Relaxed structures: CH2ClI

Biaxial strain was applied to CH2ClI in the (001) plane. Positive strain is tensile. The atoms and the rest of the lattice relaxed, so that the only stress is the imposed one.

CH2ClI (Pna21), relaxed in HSE06+D3(BJ):
{"group": "Pna2_1", "cell": {"a": 8.048, "b": 4.568, "c": 21.19}, "sites": [["C", "4a", 0.0795, 0.5058, 0.1479], ["C", "4a", 0.1986, 0.4772, 0.9438], ["Cl", "4a", 0.0007, 0.7524, 0.0916], ["Cl", "4a", 0.2091, 0.7371, 0.4981], ["H", "4a", 0.0893, 0.3737, 0.9239], ["H", "4a", 0.0898, 0.291, 0.1265], ["H", "4a", 0.169, 0.6805, 0.9676], ["H", "4a", 0.198, 0.5863, 0.1648], ["I", "4a", 0.0791, 0.5353, 0.7282], ["I", "4a", 0.1441, 0.0872, 0.3662]]}

CH2ClI (Pna21), -1% biaxial strain in the (001) plane, relaxed in r2SCAN+D3(BJ):
{"group": "Pna2_1", "cell": {"a": 7.926, "b": 4.601, "c": 21.501}, "sites": [["C", "4a", 0.0831, 0.5015, 0.1458], ["C", "4a", 0.1935, 0.48, 0.9458], ["Cl", "4a", 0.0006, 0.7486, 0.0905], ["Cl", "4a", 0.2118, 0.7407, 0.4998], ["H", "4a", 0.0824, 0.3767, 0.9265], ["H", "4a", 0.0914, 0.2882, 0.1247], ["H", "4a", 0.1653, 0.6832, 0.9691], ["H", "4a", 0.204, 0.5817, 0.1618], ["I", "4a", 0.0753, 0.5383, 0.7268], ["I", "4a", 0.1468, 0.0863, 0.3679]]}

CH2ClI (Pna21), -1% biaxial strain in the (001) plane, relaxed in rVV10:
{"group": "Pna2_1", "cell": {"a": 7.929, "b": 4.487, "c": 21.422}, "sites": [["C", "4a", 0.0868, 0.4998, 0.1469], ["C", "4a", 0.1914, 0.4785, 0.9448], ["Cl", "4a", 0.0003, 0.2532, 0.5897], ["Cl", "4a", 0.2083, 0.7401, 0.5002], ["H", "4a", 0.0821, 0.3637, 0.9253], ["H", "4a", 0.0968, 0.2776, 0.1265], ["H", "4a", 0.1592, 0.6878, 0.9678], ["H", "4a", 0.2073, 0.589, 0.1627], ["I", "4a", 0.0741, 0.5375, 0.7296], ["I", "4a", 0.1487, 0.096, 0.3651]]}

CH2ClI (Pna21), -1% biaxial strain in the (001) plane, relaxed in HSE06+D3(BJ):
{"group": "Pna2_1", "cell": {"a": 7.95, "b": 4.536, "c": 21.452}, "sites": [["C", "4a", 0.0828, 0.501, 0.1478], ["C", "4a", 0.1936, 0.4813, 0.9439], ["Cl", "4a", 0.001, 0.7454, 0.0918], ["Cl", "4a", 0.2126, 0.7424, 0.4981], ["H", "4a", 0.0816, 0.3776, 0.9253], ["H", "4a", 0.0914, 0.2829, 0.1274], ["H", "4a", 0.1659, 0.6887, 0.9668], ["H", "4a", 0.2039, 0.5823, 0.1633], ["I", "4a", 0.0734, 0.5318, 0.7284], ["I", "4a", 0.1495, 0.0818, 0.366]]}

CH2ClI (Pna21), -0.5% biaxial strain in the (001) plane, relaxed in r2SCAN+D3(BJ):
{"group": "Pna2_1", "cell": {"a": 7.966, "b": 4.624, "c": 21.392}, "sites": [["C", "4a", 0.0817, 0.503, 0.1457], ["C", "4a", 0.1952, 0.4789, 0.9459], ["Cl", "4a", 0.0005, 0.7514, 0.0904], ["Cl", "4a", 0.2112, 0.7387, 0.4999], ["H", "4a", 0.0848, 0.3769, 0.9262], ["H", "4a", 0.0901, 0.2917, 0.1241], ["H", "4a", 0.1669, 0.6801, 0.9696], ["H", "4a", 0.2018, 0.582, 0.1622], ["I", "4a", 0.0772, 0.5397, 0.7267], ["I", "4a", 0.1451, 0.0878, 0.368]]}

CH2ClI (Pna21), -0.5% biaxial strain in the (001) plane, relaxed in rVV10:
{"group": "Pna2_1", "cell": {"a": 7.969, "b": 4.509, "c": 21.307}, "sites": [["C", "4a", 0.0858, 0.5015, 0.1468], ["C", "4a", 0.1927, 0.4769, 0.9449], ["Cl", "4a", 0, 0.7499, 0.0896], ["Cl", "4a", 0.2078, 0.7377, 0.5003], ["H", "4a", 0.0843, 0.3631, 0.925], ["H", "4a", 0.0961, 0.2813, 0.1259], ["H", "4a", 0.1601, 0.6841, 0.9683], ["H", "4a", 0.2055, 0.5896, 0.1631], ["I", "4a", 0.0757, 0.5388, 0.7295], ["I", "4a", 0.1473, 0.0975, 0.3653]]}

CH2ClI (Pna21), -0.5% biaxial strain in the (001) plane, relaxed in HSE06+D3(BJ):
{"group": "Pna2_1", "cell": {"a": 7.991, "b": 4.558, "c": 21.339}, "sites": [["C", "4a", 0.0813, 0.5027, 0.1476], ["C", "4a", 0.1953, 0.4799, 0.944], ["Cl", "4a", 0.001, 0.7484, 0.0916], ["Cl", "4a", 0.212, 0.74, 0.4982], ["H", "4a", 0.084, 0.3777, 0.925], ["H", "4a", 0.09, 0.2865, 0.1268], ["H", "4a", 0.1675, 0.6855, 0.9673], ["H", "4a", 0.2016, 0.5826, 0.1637], ["I", "4a", 0.0755, 0.533, 0.7282], ["I", "4a", 0.1476, 0.0829, 0.3662]]}

CH2ClI (Pna21), +0.5% biaxial strain in the (001) plane, relaxed in r2SCAN+D3(BJ):
{"group": "Pna2_1", "cell": {"a": 8.046, "b": 4.67, "c": 21.147}, "sites": [["C", "4a", 0.0773, 0.506, 0.1454], ["C", "4a", 0.2003, 0.4769, 0.9462], ["Cl", "4a", 0.0002, 0.2424, 0.5902], ["Cl", "4a", 0.209, 0.7338, 0.5001], ["H", "4a", 0.0856, 0.2985, 0.1227], ["H", "4a", 0.0911, 0.3785, 0.9256], ["H", "4a", 0.1724, 0.6746, 0.9708], ["H", "4a", 0.196, 0.5813, 0.163], ["I", "4a", 0.0831, 0.5413, 0.7263], ["I", "4a", 0.1394, 0.0891, 0.3684]]}

CH2ClI (Pna21), +0.5% biaxial strain in the (001) plane, relaxed in rVV10:
{"group": "Pna2_1", "cell": {"a": 8.049, "b": 4.554, "c": 21.055}, "sites": [["C", "4a", 0.0812, 0.5049, 0.1466], ["C", "4a", 0.1983, 0.4745, 0.945], ["Cl", "4a", 0.0005, 0.2431, 0.5894], ["Cl", "4a", 0.2054, 0.7317, 0.5004], ["H", "4a", 0.091, 0.3648, 0.9241], ["H", "4a", 0.0915, 0.2886, 0.1248], ["H", "4a", 0.1662, 0.678, 0.9694], ["H", "4a", 0.1994, 0.5892, 0.1642], ["I", "4a", 0.0824, 0.5406, 0.7292], ["I", "4a", 0.1408, 0.0989, 0.3655]]}

CH2ClI (Pna21), +0.5% biaxial strain in the (001) plane, relaxed in HSE06+D3(BJ):
{"group": "Pna2_1", "cell": {"a": 8.071, "b": 4.604, "c": 21.096}, "sites": [["C", "4a", 0.0775, 0.5056, 0.1477], ["C", "4a", 0.2001, 0.4776, 0.9439], ["Cl", "4a", 0.0008, 0.7533, 0.0915], ["Cl", "4a", 0.2099, 0.7358, 0.4983], ["H", "4a", 0.0869, 0.293, 0.126], ["H", "4a", 0.0906, 0.3779, 0.9237], ["H", "4a", 0.1719, 0.6792, 0.9681], ["H", "4a", 0.1959, 0.583, 0.165], ["I", "4a", 0.0817, 0.5348, 0.7281], ["I", "4a", 0.1416, 0.0856, 0.3663]]}

CH2ClI (Pna21), +1% biaxial strain in the (001) plane, relaxed in r2SCAN+D3(BJ):
{"group": "Pna2_1", "cell": {"a": 8.086, "b": 4.694, "c": 21.027}, "sites": [["C", "4a", 0.0758, 0.5075, 0.1453], ["C", "4a", 0.2021, 0.4755, 0.9463], ["Cl", "4a", 0.0003, 0.2396, 0.5901], ["Cl", "4a", 0.2083, 0.7315, 0.5002], ["H", "4a", 0.0843, 0.302, 0.1221], ["H", "4a", 0.0937, 0.3784, 0.9252], ["H", "4a", 0.174, 0.6712, 0.9714], ["H", "4a", 0.1937, 0.5814, 0.1634], ["I", "4a", 0.0852, 0.5425, 0.7262], ["I", "4a", 0.1374, 0.0902, 0.3685]]}

CH2ClI (Pna21), +1% biaxial strain in the (001) plane, relaxed in rVV10:
{"group": "Pna2_1", "cell": {"a": 8.089, "b": 4.577, "c": 20.933}, "sites": [["C", "4a", 0.0799, 0.5067, 0.1465], ["C", "4a", 0.2, 0.4731, 0.9451], ["Cl", "4a", 0.0004, 0.2399, 0.5893], ["Cl", "4a", 0.2048, 0.7292, 0.5005], ["H", "4a", 0.0904, 0.2923, 0.1241], ["H", "4a", 0.0934, 0.3647, 0.9237], ["H", "4a", 0.1678, 0.6747, 0.9699], ["H", "4a", 0.1972, 0.5897, 0.1647], ["I", "4a", 0.0844, 0.5416, 0.7291], ["I", "4a", 0.1389, 0.0999, 0.3657]]}

CH2ClI (Pna21), +1% biaxial strain in the (001) plane, relaxed in HSE06+D3(BJ):
{"group": "Pna2_1", "cell": {"a": 8.111, "b": 4.627, "c": 20.976}, "sites": [["C", "4a", 0.0761, 0.5072, 0.1477], ["C", "4a", 0.2018, 0.4763, 0.944], ["Cl", "4a", 0.001, 0.7561, 0.0913], ["Cl", "4a", 0.2094, 0.7335, 0.4984], ["H", "4a", 0.0857, 0.2965, 0.1255], ["H", "4a", 0.093, 0.378, 0.9233], ["H", "4a", 0.1734, 0.6761, 0.9686], ["H", "4a", 0.1937, 0.5833, 0.1655], ["I", "4a", 0.0839, 0.5357, 0.728], ["I", "4a", 0.1396, 0.0864, 0.3665]]}

CH2ClI (Pna21), +1% biaxial strain in the (001) plane, other dimensions held, relaxed in r2SCAN+D3(BJ):
{"group": "Pna2_1", "cell": {"a": 8.086, "b": 4.694, "c": 21.272}, "sites": [["C", "4a", 0.0769, 0.5061, 0.1454], ["C", "4a", 0.2005, 0.4768, 0.9462], ["Cl", "4a", 0.0004, 0.244, 0.5904], ["Cl", "4a", 0.2091, 0.7352, 0.4998], ["H", "4a", 0.085, 0.2994, 0.123], ["H", "4a", 0.0917, 0.3788, 0.9257], ["H", "4a", 0.1728, 0.6737, 0.9706], ["H", "4a", 0.195, 0.5811, 0.1628], ["I", "4a", 0.0825, 0.5408, 0.726], ["I", "4a", 0.1403, 0.088, 0.3686]]}

CH2ClI (Pna21), +1% biaxial strain in the (001) plane, other dimensions held, relaxed in rVV10:
{"group": "Pna2_1", "cell": {"a": 8.089, "b": 4.577, "c": 21.159}, "sites": [["C", "4a", 0.0802, 0.5051, 0.1468], ["C", "4a", 0.1991, 0.4748, 0.9449], ["Cl", "4a", 0.0007, 0.2442, 0.5897], ["Cl", "4a", 0.2051, 0.7329, 0.5], ["H", "4a", 0.0904, 0.2898, 0.125], ["H", "4a", 0.0921, 0.366, 0.9241], ["H", "4a", 0.1676, 0.6775, 0.9691], ["H", "4a", 0.1978, 0.5889, 0.1643], ["I", "4a", 0.0826, 0.5402, 0.729], ["I", "4a", 0.1409, 0.0978, 0.3656]]}

CH2ClI (Pna21), +1% biaxial strain in the (001) plane, other dimensions held, relaxed in HSE06+D3(BJ):
{"group": "Pna2_1", "cell": {"a": 8.111, "b": 4.627, "c": 21.177}, "sites": [["C", "4a", 0.0771, 0.506, 0.1478], ["C", "4a", 0.2003, 0.477, 0.9438], ["Cl", "4a", 0.0011, 0.7527, 0.0917], ["Cl", "4a", 0.2101, 0.7363, 0.498], ["H", "4a", 0.0863, 0.2945, 0.1262], ["H", "4a", 0.0913, 0.3777, 0.9237], ["H", "4a", 0.1722, 0.6776, 0.9679], ["H", "4a", 0.1949, 0.5828, 0.1651], ["I", "4a", 0.0814, 0.5343, 0.7279], ["I", "4a", 0.1421, 0.0846, 0.3665]]}
